Relaxed structures: PbTiO3

The amount of Ga in PbTiO3 was varied, by putting it in place of one Pb atom in cells of 30 and 20 atoms. In each cell the atoms and the lattice relaxed.

Ga substituting for Pb in PbTiO3 (P4mm), 16.7% Ga, spin-polarized, relaxed in r2SCAN (VASP) (doubtful: the result may have an error that comes from the set-up or the analysis):
30
Lattice="3.8309 3.8287 -4.4968 3.8309 -3.8287 -4.4968 -3.8414 0 -9.0029" pbc="T T T"
Ga 3.805 0 -16.75
Ti 1.88 -1.937 -15.316
Ti 1.88 1.937 -15.316
O 1.969 -1.827 -13.581
O 1.969 1.827 -13.581
Pb -0.028 0 -12.939
Pb 3.858 0 -12.913
O -0.014 -2.008 -11.366
O -0.014 2.008 -11.366
O -1.858 0 -11.254
O 1.851 0 -11.283
O 5.722 0 -11.265
Ti 1.93 -1.899 -10.883
Ti 1.93 1.899 -10.883
O 1.915 -1.954 -9.13
O 1.915 1.954 -9.13
Pb -0.015 0 -8.426
Pb 3.886 0 -8.405
O -1.992 0 -6.901
O 1.908 0 -6.852
O 5.81 0 -6.872
O -0.015 -1.893 -6.82
O 3.84 -1.883 -6.773
O -0.015 1.893 -6.82
O 3.84 1.883 -6.773
Ti 1.918 -1.905 -6.325
Ti 1.918 1.905 -6.325
O 1.838 -1.814 -4.587
O 1.838 1.814 -4.587
Pb -0.009 0 -3.892

Ga substituting for Pb in PbTiO3 (P4mm), 16.7% Ga, spin-polarized, relaxed in PBEsol (VASP) (doubtful: the result may have an error that comes from the set-up or the analysis):
30
Lattice="3.8355 3.8319 -4.3484 3.8355 -3.8319 -4.3484 -3.8461 0 -8.706" pbc="T T T"
Ga 3.803 0 -16.235
Ti 1.879 -1.94 -14.831
Ti 1.879 1.94 -14.831
O 1.971 -1.824 -13.09
O 1.971 1.824 -13.09
Pb -0.028 0 -12.551
Pb 3.87 0 -12.527
O -0.015 -2.011 -10.993
O -0.015 2.011 -10.993
O -1.856 0 -10.862
O 1.848 0 -10.886
O 5.727 0 -10.876
Ti 1.935 -1.902 -10.552
Ti 1.935 1.902 -10.552
O 1.914 -1.967 -8.79
O 1.914 1.967 -8.79
Pb -0.004 0 -8.193
Pb 3.882 0 -8.171
O -1.991 0 -6.685
O -0.012 -1.894 -6.579
O 1.911 0 -6.617
O 5.81 0 -6.65
O -0.012 1.894 -6.579
O 3.841 -1.884 -6.536
O 3.841 1.884 -6.536
Ti 1.923 -1.909 -6.131
Ti 1.923 1.909 -6.131
O 1.844 -1.818 -4.387
O 1.844 1.818 -4.387
Pb -0.013 0 -3.805

Ga substituting for Pb in PbTiO3 (P4mm), 25% Ga, spin-polarized, relaxed in r2SCAN (VASP) (doubtful: the result may have an error that comes from the set-up or the analysis):
{"group": "I4mm", "cell": {"a": 7.636, "c": 9.095}, "sites": [["Ga", "2a", 0, 0, 0.8643], ["O", "8c", 0.2361, 0.2361, 0.5138], ["O", "8d", 0, 0.2395, 0.7678], ["O", "8d", 0, 0.258, 0.2512], ["Pb", "2a", 0, 0, 0.4345], ["Pb", "4b", 0, 0.5, 0.4366], ["Ti", "8c", 0.2482, 0.2482, 0.2041]]}
